Crystal record: Ba3Hf3Al2C2 (P-4m2)

Ba3Hf3Al2C2 was modelled from Ba3Hf3Al2N2 (P-4m2; itself made from La3AlN by substitution) by replacing N by C.

How was it computed?
The geometry is from PBE (VASP, 520 eV cutoff) under symmetry constraints. Single-point runs followed with r2SCAN+rVV10 (VASP). Values from the machine-learned potential SevenNet-l3i5 follow a separate relaxation.

Computing times, on virtual CPUs of a shared server
Method | k-points | One run
PBE (VASP) | 7×7×3 | 2.9 min on 2 CPUs
r2SCAN+rVV10 (VASP) | 7×7×3 | 12 min on 1 CPU
SevenNet-l3i5 | n/a | under 1 s on 1 CPU
One run is the wall time to compute the 10-atom cell from scratch, at fixed geometry with those k-points, plus any analysis of its bands, orbitals and charges, which differs between methods.

A machine-learned potential finds that this structure, once disturbed, distorts and gains at least 186 meV per atom. The density of states is a broadened average over interpolated bands, and can be 20% or more from the value at the Fermi level itself. The formation energy's elemental references include diamond-cubic C.

Where are the atoms?
The crystal is tetragonal (P-4m2). Its primitive cell in POSCAR format:
Ba3Hf3Al2C2
1.0
4.7891 0 0
0 4.7891 0
0 0 10.8003
C Al Ba Hf
2 2 3 3
Direct
0.5 0.5 0.3015
0.5 0.5 0.6985
0 0 0
0 0 0.5
0 0.5 0.2195
0.5 0.5 0
0.5 0 0.7805
0.5 0 0.3062
0 0.5 0.6938
0.5 0.5 0.5

What is known of its stability?
At 0 K, SevenNet-l3i5 finds it unstable, with imaginary vibration at the zone centre (down to 210i cm⁻¹). In PBE it is unstable against its elements.

What does the calculation predict?
Formation energy (eV/atom): PBE gives 0.253, SevenNet-l3i5 gives 0.259
Volume per atom (Å³): PBE gives 24.77, SevenNet-l3i5 gives 26.07
Density of states at E_F (states/eV per atom): PBE gives 0.54, r2SCAN+rVV10 gives 0.47

It has no band gap in PBE, and the states at the Fermi level are mainly Hf d.